Relaxed structures: Ta2SiGe

In Ta2SiGe, one Si atom in 8 was replaced by Ga, Sb or Bi. All runs used one cell of 32 atoms, in which the atoms and the lattice relaxed.

Ta2SiGe (Imm2), relaxed in PBE:
{"group": "Imm2", "cell": {"a": 3.237, "b": 8.052, "c": 5.092}, "sites": [["Ge", "2a", 0, 0, 0.3967], ["Si", "2b", 0, 0.5, 0.3518], ["Ta", "4d", 0, 0.2389, 0.0243]]}

Ga substituting for Si in Ta2SiGe (Imm2), 1 in 8, relaxed in PBE:
{"group": "Fmm2", "cell": {"a": 12.922, "b": 16.423, "c": 10.02}, "sites": [["Ga", "4a", 0, 0, 0.4407], ["Ge", "8b", 0.25, 0.25, 0.4336], ["Ge", "8c", 0, 0.2487, 0.926], ["Ge", "8d", 0.1205, 0, 0.6793], ["Ge", "8d", 0.1242, 0, 0.1841], ["Si", "4a", 0, 0, 0.9478], ["Si", "8d", 0.2467, 0, 0.4426], ["Si", "16e", 0.1275, 0.2497, 0.6936], ["Ta", "8c", 0, 0.1293, 0.1136], ["Ta", "8c", 0, 0.1315, 0.6139], ["Ta", "16e", 0.1253, 0.1211, 0.8643], ["Ta", "16e", 0.1262, 0.1247, 0.3626], ["Ta", "16e", 0.2496, 0.1266, 0.6138]]}

Sb substituting for Si in Ta2SiGe (Imm2), 1 in 8, relaxed in PBE:
{"group": "Fmm2", "cell": {"a": 12.944, "b": 16.193, "c": 10.306}, "sites": [["Ge", "8b", 0.25, 0.25, 0.4345], ["Ge", "8c", 0, 0.249, 0.4305], ["Ge", "8d", 0.1246, 0, 0.6909], ["Ge", "8d", 0.1265, 0, 0.1769], ["Sb", "4a", 0, 0, 0.4446], ["Si", "4a", 0, 0, 0.95], ["Si", "8d", 0.25, 0, 0.4417], ["Si", "16e", 0.1285, 0.2499, 0.6939], ["Ta", "8c", 0, 0.1303, 0.1138], ["Ta", "8c", 0, 0.1326, 0.618], ["Ta", "16e", 0.1243, 0.1223, 0.8645], ["Ta", "16e", 0.1286, 0.1246, 0.3578], ["Ta", "16e", 0.2482, 0.1269, 0.6102]]}

Bi substituting for Si in Ta2SiGe (Imm2), 1 in 8, relaxed in PBE:
{"group": "Fmm2", "cell": {"a": 12.952, "b": 16.25, "c": 10.327}, "sites": [["Bi", "4a", 0, 0, 0.4439], ["Ge", "8b", 0.25, 0.25, 0.4383], ["Ge", "8c", 0, 0.2489, 0.4316], ["Ge", "8d", 0.1231, 0, 0.6947], ["Ge", "8d", 0.1266, 0, 0.178], ["Si", "4a", 0, 0, 0.9507], ["Si", "8d", 0.2499, 0, 0.4374], ["Si", "16e", 0.1305, 0.25, 0.1913], ["Ta", "8c", 0, 0.1304, 0.1142], ["Ta", "8c", 0, 0.1341, 0.6208], ["Ta", "16e", 0.1241, 0.1235, 0.865], ["Ta", "16e", 0.1299, 0.1269, 0.3562], ["Ta", "16e", 0.2476, 0.1249, 0.6094]]}
